Computed properties of MnPtNi2 (R-3m)

MnPtNi2 was built from FePtNi2 (R-3m; itself made from Ni3Fe by substitution) by replacing Fe by Mn.

Structure relaxed by PBEsol in the program VASP. Also run on that structure: r2SCAN (VASP) and LDA (Quantum ESPRESSO). Relaxed separately: the machine-learned potential PET-OMat-S.

Computing times, on virtual CPUs of a shared server
Method | k-points | One run
PBEsol (VASP) | 16×16×16 | not given
LDA (Quantum ESPRESSO) | 16×16×16 | 4 min on 12 CPUs
r2SCAN (VASP) | 16×16×16 | not given
PET-OMat-S | n/a | under 1 s on 1 CPU
One run is the wall time to compute the 4-atom cell from scratch, at fixed geometry with those k-points, plus any analysis of its bands, orbitals and charges, which differs between methods.

The density of states is a broadened average over interpolated bands, and can be 20% or more from the value at the Fermi level itself. The formation energy's elemental references include antiferromagnetic fcc Mn. The Fermi velocity is from interpolated bands, which at times puts it 10 to 20% too low. Bulk MnPtNi2 was computed with parallel spins. At its relaxed geometry under PBEsol, one antiparallel start ends about 70 meV per magnetic atom lower, so the moment, gap and stability given are not the ground state's.

The crystal is trigonal (R-3m). Its primitive cell in extended XYZ format, in Å:
4
Lattice="0 -1.3189 2.2844 0 -1.3189 -2.2844 8.1411 1.3189 -0.7615" pbc="T T T"
Mn 0 0 0
Ni 6.243 0 0
Ni 1.898 -1.319 -0.761
Pt 4.071 0 -1.523

Property | PBEsol | PET-OMat-S | r2SCAN | LDA
Formation energy (eV/atom) | 0.044 | −0.022 | n/a | n/a
Spin moment per atom (μB) | 1.02 | n/a | 1.32 | 0.62
Volume per atom (Å³) | 12.26 | 12.85 | n/a | n/a
Bulk modulus (GPa) | n/a | 155 | n/a | n/a
Density of states at E_F (states/eV per atom) | 1.49 | n/a | 0.81 | 1.61
Mean Fermi velocity (10⁵ m/s) | 2.4 | n/a | 3.7 | 2.4

It has no band gap in PBEsol, and the states at the Fermi level are mainly Ni d and Mn d.

At 0 K, PET-OMat-S finds no imaginary vibration in a supercell of 64 atoms. In PBEsol it is unstable against its elements.